Computed properties of Sc4PtAg3 (P4/mmm)

This crystal was modelled from Sc4PdAg3 (P4/mmm) by replacing Pd by Pt.

How was it computed?
Structure relaxed by r2SCAN in our DFT code. Relaxed separately: the hybrid HSE06 (our DFT code), PBEsol (our DFT code) and the machine-learned potential PET-OMAD-S.

Computing times, on virtual CPUs of a shared AMD EPYC server
Method | k-points | One run
r2SCAN (our DFT code) | 11×11×3 | 51 s on 1 CPU
r2SCAN (VASP) | 11×11×3 | not given
PBEsol (our DFT code) | 11×11×3 | 25 s on 1 CPU
MS-B86bl (VASP) | 11×11×3 | not given
LAK (VASP) | 11×11×3 | not given
HSE06 (our DFT code) | 9×9×3 | 54 s on 6 CPUs
PET-OMAD-S | n/a | under 1 s on 1 CPU
One run is the wall time to compute the 8-atom cell from scratch, at fixed geometry with those k-points, plus any analysis of its bands, orbitals and charges, which differs between methods.

HSE06 tends to make a metal's bands too wide and its moments too large, so a GGA is often nearer to measurement. The density of states is a broadened average over interpolated bands, and can be 20% or more from the value at the Fermi level itself.

What does the calculation predict?
Property | r2SCAN | HSE06 | PBEsol | PET-OMAD-S
Formation energy (eV/atom) | −0.557 | −0.572 | −0.542 | −0.538
Volume per atom (Å³) | 19.32 | 19.58 | 18.79 | 18.77
Bulk modulus (GPa) | 100 | 95 | 104 | 95
Density of states at E_F (states/eV per atom) | 0.69 | 0.54 | 0.81 | n/a
Shear modulus (GPa) | 34 | n/a | 34 | 36
Debye temperature from elasticity (K) | 267 | n/a | 266 | 272
Highest phonon at Γ (cm⁻¹) | n/a | 257 | 249 | 253

It has no band gap in r2SCAN. It has none in HSE06 either.

What is known of its stability?
At 0 K, PBEsol finds no imaginary vibration at the zone centre.

Where are the atoms?
data_Sc4PtAg3
_symmetry_space_group_name_H-M 'P4/mmm'
_symmetry_Int_Tables_number 123
_cell_length_a 3.366
_cell_length_b 3.366
_cell_length_c 13.637
_cell_angle_alpha 90
_cell_angle_beta 90
_cell_angle_gamma 90
loop_
_atom_site_label
_atom_site_fract_x
_atom_site_fract_y
_atom_site_fract_z
Sc1 0 0 0.1154
Sc2 0 0 0.3718
Pt1 0.5 0.5 0
Ag1 0.5 0.5 0.5
Ag2 0.5 0.5 0.2456